Crystal record: Mg2Zn2STe3 (R3m)

Mg2Zn2STe3 was derived from Hg2Zn2STe3 (R3m; itself made from ZnTe by substitution) by replacing Hg by Mg.

How was it computed?
The geometry is from r2SCAN (our DFT code, 500 eV cutoff) under symmetry constraints. Single-point runs followed with the hybrid HSE06 (VASP). Values from PBEsol (our DFT code) follow a separate relaxation.

Computing times, on virtual CPUs of a shared Intel Xeon server
Method | k-points | One run
r2SCAN (our DFT code) | 7×7×7 | 2.9 min on 1 CPU
r2SCAN (VASP) | 7×7×7 | not given
PBEsol (our DFT code) | 7×7×7 | 83 s on 1 CPU
HLE17 (VASP) | 7×7×7 | not given
B1WC (VASP) | 4×4×4 | not given
HSE06 (VASP) | 4×4×4 | not given
One run is the wall time to compute the 8-atom cell from scratch, at fixed geometry with those k-points, plus any analysis of its bands, orbitals and charges, which differs between methods. Semilocal runs correct the energies, forces and stresses of HSE06 (VASP) for a coarse k-mesh, and a single run's time leaves them out.

Spin-orbit coupling is left out of the properties listed below, though the crystal holds Te. The formation energy's elemental references include the S8 molecule. The HSE06 k-mesh is coarse, which can put its gap about 0.1 eV off.

Where are the atoms?
data_Mg2Zn2STe3
_symmetry_space_group_name_H-M 'R3m'
_symmetry_Int_Tables_number 160
_cell_length_a 4.307
_cell_length_b 4.307
_cell_length_c 42.676
_cell_angle_alpha 90
_cell_angle_beta 90
_cell_angle_gamma 120
loop_
_atom_site_label
_atom_site_fract_x
_atom_site_fract_y
_atom_site_fract_z
S1 0 0 0.1888
Zn1 0 0 0.8696
Zn2 0 0 0.3772
Te1 0 0 0.9311
Te2 0 0 0.4388
Te3 0 0 0.6891
Mg1 0 0 0.6238
Mg2 0 0 0.1316

What is known of its stability?
At 0 K, the machine-learned potential PET-OMAD-S finds no imaginary vibration in a supercell of 32 atoms.

What does the calculation predict?
Band gap (eV): r2SCAN gives 0.94, HSE06 gives 1.40, PBEsol gives 0.42
Formation energy (eV/atom): r2SCAN gives −0.827, PBEsol gives −0.630
Volume per atom (Å³): r2SCAN gives 28.57, PBEsol gives 28.03
Harmonic-mean electron mass (m_e): r2SCAN gives 0.185, PBEsol gives 0.127
Harmonic-mean hole mass (m_e): r2SCAN gives 0.37, PBEsol gives 0.29

In r2SCAN the gap is direct; the valence edge is mainly Te p.